Relaxed structures: PtAg2Cu3

Shear strain was applied to PtAg2Cu3 between [001] and [010]. The strain is the decrease of the right angle between them, in hundredths of a radian. Indices refer to the conventional cell of the ordered crystal (Cm). Only the atoms relaxed in the strained cells.

PtAg2Cu3 (Cm), +3% shear strain between [001] and [010], relaxed in PBEsol (VASP):
6
Lattice="0.0415 2.7648 0 -4.6839 -0.0703 -0.0006 -2.4998 -1.4196 6.4289" pbc="T T T"
Cu -1.644 -0.028 2.181
Ag -3.939 1.332 2.244
Cu -5.57 1.292 4.247
Cu -3.179 -0.042 4.282
Pt -4.791 -0.075 6.375
Ag -2.442 1.343 6.386
